Relaxed structures: FeGe2F6

Biaxial strain was applied to FeGe2F6 in the (001) plane. Positive strain is tensile. Indices refer to the conventional cell of the ordered crystal (P-1). The atoms and the rest of the lattice relaxed, so that the only stress is the imposed one.

FeGe2F6 (P-1), spin-polarized, relaxed in r2SCAN+rVV10 (VASP):
{"group": "P-1", "cell": {"a": 5.013, "b": 5.042, "c": 5.738, "alpha": 86.56, "beta": 86.87, "gamma": 67.27}, "sites": [["F", "2i", 0.2365, 0.7077, 0.2443], ["F", "2i", 0.2468, 0.245, 0.0389], ["F", "2i", 0.2918, 0.7618, 0.7516], ["Fe", "1a", 0, 0, 0], ["Ge", "2i", 0.3192, 0.3194, 0.3372]]}

FeGe2F6 (P-1), -1% biaxial strain in the (001) plane, spin-polarized, relaxed in r2SCAN+rVV10 (VASP):
{"group": "P-1", "cell": {"a": 4.967, "b": 4.993, "c": 5.809, "alpha": 86.58, "beta": 86.9, "gamma": 67.26}, "sites": [["F", "2i", 0.2354, 0.7114, 0.2449], ["F", "2i", 0.249, 0.2463, 0.0402], ["F", "2i", 0.2889, 0.7596, 0.7508], ["Fe", "1a", 0, 0, 0], ["Ge", "2i", 0.3195, 0.3189, 0.3362]]}

FeGe2F6 (P-1), -1% biaxial strain in the (001) plane, spin-polarized, relaxed in rev-vdW-DF2 (VASP):
{"group": "P-1", "cell": {"a": 5.047, "b": 5.068, "c": 5.981, "alpha": 86.83, "beta": 87.06, "gamma": 67.26}, "sites": [["F", "2i", 0.2357, 0.712, 0.242], ["F", "2i", 0.2456, 0.2453, 0.0367], ["F", "2i", 0.2857, 0.767, 0.7566], ["Fe", "1a", 0, 0, 0], ["Ge", "2i", 0.3198, 0.3192, 0.3272]]}

FeGe2F6 (P-1), -2% biaxial strain in the (001) plane, spin-polarized, relaxed in r2SCAN+rVV10 (VASP):
{"group": "P-1", "cell": {"a": 4.917, "b": 4.942, "c": 5.892, "alpha": 86.55, "beta": 86.97, "gamma": 67.26}, "sites": [["F", "2i", 0.2345, 0.7157, 0.2454], ["F", "2i", 0.2512, 0.2476, 0.0433], ["F", "2i", 0.2848, 0.7572, 0.7499], ["Fe", "1a", 0, 0, 0], ["Ge", "2i", 0.3209, 0.3188, 0.3361]]}

FeGe2F6 (P-1), -2% biaxial strain in the (001) plane, spin-polarized, relaxed in rev-vdW-DF2 (VASP):
{"group": "P-1", "cell": {"a": 4.996, "b": 5.017, "c": 6.056, "alpha": 86.82, "beta": 87.05, "gamma": 67.26}, "sites": [["F", "2i", 0.2364, 0.7153, 0.2425], ["F", "2i", 0.2471, 0.2472, 0.0389], ["F", "2i", 0.2824, 0.7663, 0.7557], ["Fe", "1a", 0, 0, 0], ["Ge", "2i", 0.3197, 0.3192, 0.3271]]}

FeGe2F6 (P-1), -3% biaxial strain in the (001) plane, spin-polarized, relaxed in r2SCAN+rVV10 (VASP):
{"group": "P-1", "cell": {"a": 4.867, "b": 4.892, "c": 5.988, "alpha": 86.57, "beta": 86.87, "gamma": 67.26}, "sites": [["F", "2i", 0.2268, 0.7227, 0.2461], ["F", "2i", 0.2539, 0.2482, 0.049], ["F", "2i", 0.283, 0.7521, 0.747], ["Fe", "1a", 0, 0, 0], ["Ge", "2i", 0.3205, 0.3201, 0.3375]]}

FeGe2F6 (P-1), -3% biaxial strain in the (001) plane, other dimensions held, spin-polarized, relaxed in r2SCAN+rVV10 (VASP):
{"group": "P-1", "cell": {"a": 4.867, "b": 4.892, "c": 5.731, "alpha": 86.67, "beta": 86.99, "gamma": 67.26}, "sites": [["F", "2i", 0.2343, 0.7183, 0.2523], ["F", "2i", 0.2542, 0.2499, 0.0393], ["F", "2i", 0.2839, 0.753, 0.7425], ["Fe", "1a", 0, 0, 0], ["Ge", "2i", 0.3186, 0.317, 0.3433]]}

FeGe2F6 (P-1), -3% biaxial strain in the (001) plane, other dimensions held, spin-polarized, relaxed in rev-vdW-DF2 (VASP):
{"group": "P-1", "cell": {"a": 4.945, "b": 4.965, "c": 5.903, "alpha": 86.98, "beta": 87.23, "gamma": 67.26}, "sites": [["F", "2i", 0.2371, 0.7183, 0.2495], ["F", "2i", 0.2505, 0.2496, 0.0347], ["F", "2i", 0.2805, 0.7627, 0.7485], ["Fe", "1a", 0, 0, 0], ["Ge", "2i", 0.3183, 0.3176, 0.3335]]}
